Relaxed structures: Y3TaO7

The crystal structure of Y3TaO7 was changed from C2221 to Cmcm or Cmme. The composition was held, and the atoms and the lattice relaxed within each structure's symmetry.

Y3TaO7 (Cmcm), relaxed in PBEsol (VASP):
{"group": "Cmcm", "cell": {"a": 7.358, "b": 10.433, "c": 7.437}, "sites": [["O", "4c", 0, 0.0678, 0.75], ["O", "4c", 0, 0.3627, 0.75], ["O", "4c", 0, 0.3709, 0.25], ["O", "16h", 0.1985, 0.125, 0.0324], ["Ta", "4a", 0, 0, 0], ["Y", "4b", 0, 0.5, 0], ["Y", "8g", 0.2324, 0.2325, 0.75]]}

Y3TaO7 (Cmme), unstable to distortion according to a learned potential, relaxed in PBEsol (VASP):
{"group": "Cmme", "cell": {"a": 7.361, "b": 14.318, "c": 5.301}, "sites": [["O", "4g", 0, 0.25, 0.7446], ["O", "8m", 0, 0.0119, 0.7118], ["O", "16o", 0.2192, 0.1197, 0.264], ["Ta", "4b", 0.25, 0, 0.5], ["Y", "4f", 0.25, 0.25, 0.5], ["Y", "8m", 0, 0.1196, 0.9724]]}
